Ga2B2N3P (Pm)

This crystal was derived from Ga2Al2N3P (Pm; itself made from GaN by substitution) by replacing Al by B.

Method
LDA: plane-wave DFT (our DFT code), gave the structure
HSEsol: hybrid DFT (our DFT code), at the LDA geometry
MACE-MPA-0: machine-learned potential, relaxed for itself

Computing times, on virtual CPUs of a shared Intel Xeon (Granite Rapids) server
Method | k-points | One run
LDA (our DFT code) | 5×8×5 | 64 s on 1 CPU
r2SCAN (VASP) | 5×8×5 | not given
HSEsol (our DFT code) | 3×5×3 | 63 s on 1 CPU
MACE-MPA-0 | n/a | under 1 s on 1 CPU
One run is the wall time to compute the 8-atom cell from scratch, at fixed geometry with those k-points, plus any analysis of its bands, orbitals and charges, which differs between methods.

A machine-learned potential finds that this structure, once disturbed, distorts and gains at least 46 meV per atom. The formation energy's elemental references include orthorhombic P. The hardness isn't simulated, but is estimated as 0.151 times the shear modulus, by Teter's empirical rule. In tests on known covalent crystals, that was typically within 20% of the measured hardness, and at times 50% off. It leaves out the hardening of real samples by alloying, dopants and other defects.

Structure
Monoclinic, Pm (No. 6), with a = 5.017 Å, b = 3.004 Å, c = 5.215 Å, β = 90.0°
N 1b (0.171, 1/2, 0.153), 1b (0.582, 1/2, 0.839), 1a (0.162, 0, 0.682)
B 1b (0.477, 1/2, 0.127), 1a (0.468, 0, 0.698)
P 1a (0.607, 0, 0.331)
Ga 1b (0.984, 1/2, 0.835), 1a (0.049, 0, 0.335)

Properties
Property | Method and value
Band gap (eV) | LDA gives 1.16, HSEsol gives 2.08
Formation energy (eV/atom) | LDA gives −0.593, MACE-MPA-0 gives −0.334
Volume per atom (Å³) | LDA gives 9.82, MACE-MPA-0 gives 10.34
Bulk modulus (GPa) | LDA gives 209, MACE-MPA-0 gives 158
Vickers hardness estimate (GPa) | LDA gives 17.5, MACE-MPA-0 gives 10.7

In LDA the gap is direct; the valence edge is mainly P p, N p and B p; the conduction edge is mainly N s and Ga s.

Stability
At 0 K, LDA finds no imaginary vibration at the zone centre.